Relaxed structures: Cs2Ba2AsSb

In Cs2Ba2AsSb, a fraction x of the Cs atoms was replaced by Rb. Every composition used one cell of 12 atoms with 4 of these sites, and the atoms and the lattice relaxed.

Cs2Ba2AsSb (P4mm), relaxed in HSE06 (VASP):
{"group": "P4mm", "cell": {"a": 5.865, "c": 8.666}, "sites": [["As", "1a", 0, 0, 0.8162], ["Ba", "2c", 0, 0.5, 0.6407], ["Cs", "1a", 0, 0, 0.2429], ["Cs", "1b", 0.5, 0.5, 0.0032], ["Sb", "1b", 0.5, 0.5, 0.427]]}

Cs3RbBa4As2Sb2 (I4mm), relaxed in PBEsol (VASP):
{"group": "I4mm", "cell": {"a": 8.102, "c": 17.03}, "sites": [["As", "4b", 0, 0.5, 0.4113], ["Ba", "8c", 0.2495, 0.2495, 0.3203], ["Cs", "2a", 0, 0, 0.5001], ["Cs", "4b", 0, 0.5, 0.1226], ["Rb", "2a", 0, 0, 0.0022], ["Sb", "2a", 0, 0, 0.208], ["Sb", "2a", 0, 0, 0.7113]]}

Cs3RbBa4As2Sb2 (I4mm), relaxed in r2SCAN (VASP):
{"group": "I4mm", "cell": {"a": 8.274, "c": 17.226}, "sites": [["As", "4b", 0, 0.5, 0.4091], ["Ba", "8c", 0.2495, 0.2495, 0.3204], ["Cs", "2a", 0, 0, 0.5007], ["Cs", "4b", 0, 0.5, 0.1221], ["Rb", "2a", 0, 0, 0.0027], ["Sb", "2a", 0, 0, 0.2096], ["Sb", "2a", 0, 0, 0.7136]]}

CsRbBa2AsSb (P4mm), relaxed in HSE06 (VASP):
{"group": "P4mm", "cell": {"a": 5.869, "c": 8.533}, "sites": [["As", "1a", 0, 0, 0.8156], ["Ba", "2c", 0, 0.5, 0.6401], ["Cs", "1a", 0, 0, 0.242], ["Rb", "1b", 0.5, 0.5, 0.0094], ["Sb", "1b", 0.5, 0.5, 0.4234]]}

CsRbBa2AsSb (P4mm), relaxed in PBEsol (VASP):
{"group": "P4mm", "cell": {"a": 5.731, "c": 8.468}, "sites": [["As", "1b", 0.5, 0.5, 0.8223], ["Ba", "2c", 0, 0.5, 0.6401], ["Cs", "1b", 0.5, 0.5, 0.2449], ["Rb", "1a", 0, 0, 0.0057], ["Sb", "1a", 0, 0, 0.4177]]}

CsRbBa2AsSb (P4mm), relaxed in r2SCAN (VASP):
{"group": "P4mm", "cell": {"a": 5.852, "c": 8.55}, "sites": [["As", "1a", 0, 0, 0.818], ["Ba", "2c", 0, 0.5, 0.6402], ["Cs", "1a", 0, 0, 0.2441], ["Rb", "1b", 0.5, 0.5, 0.0067], ["Sb", "1b", 0.5, 0.5, 0.4214]]}

CsRb3Ba4As2Sb2 (I4mm), relaxed in HSE06 (VASP):
{"group": "I4mm", "cell": {"a": 8.259, "c": 17.005}, "sites": [["As", "4b", 0, 0.5, 0.4109], ["Ba", "8c", 0.2496, 0.2496, 0.8208], ["Cs", "2a", 0, 0, 0.0017], ["Rb", "2a", 0, 0, 0.5037], ["Rb", "4b", 0, 0.5, 0.1181], ["Sb", "2a", 0, 0, 0.2139], ["Sb", "2a", 0, 0, 0.7102]]}

CsRb3Ba4As2Sb2 (I4mm), relaxed in PBEsol (VASP):
{"group": "I4mm", "cell": {"a": 8.06, "c": 16.9}, "sites": [["As", "4b", 0, 0.5, 0.414], ["Ba", "8c", 0.2494, 0.2494, 0.8209], ["Cs", "2a", 0, 0, 0.9997], ["Rb", "2a", 0, 0, 0.5019], ["Rb", "4b", 0, 0.5, 0.1197], ["Sb", "2a", 0, 0, 0.2107], ["Sb", "2a", 0, 0, 0.7072]]}

CsRb3Ba4As2Sb2 (I4mm), relaxed in r2SCAN (VASP):
{"group": "I4mm", "cell": {"a": 8.228, "c": 17.041}, "sites": [["As", "4b", 0, 0.5, 0.4123], ["Ba", "8c", 0.2493, 0.2493, 0.821], ["Cs", "2a", 0, 0, 0.0001], ["Rb", "2a", 0, 0, 0.502], ["Rb", "4b", 0, 0.5, 0.119], ["Sb", "2a", 0, 0, 0.2129], ["Sb", "2a", 0, 0, 0.7087]]}

Rb2Ba2AsSb (P4mm), relaxed in PBEsol (VASP):
{"group": "P4mm", "cell": {"a": 5.699, "c": 8.407}, "sites": [["As", "1a", 0, 0, 0.8277], ["Ba", "2c", 0, 0.5, 0.6414], ["Rb", "1a", 0, 0, 0.2387], ["Rb", "1b", 0.5, 0.5, 0.0051], ["Sb", "1b", 0.5, 0.5, 0.4163]]}

Rb2Ba2AsSb (P4mm), relaxed in r2SCAN (VASP):
{"group": "P4mm", "cell": {"a": 5.815, "c": 8.462}, "sites": [["As", "1b", 0.5, 0.5, 0.8247], ["Ba", "2c", 0, 0.5, 0.6416], ["Rb", "1a", 0, 0, 0.0054], ["Rb", "1b", 0.5, 0.5, 0.2378], ["Sb", "1a", 0, 0, 0.4195]]}
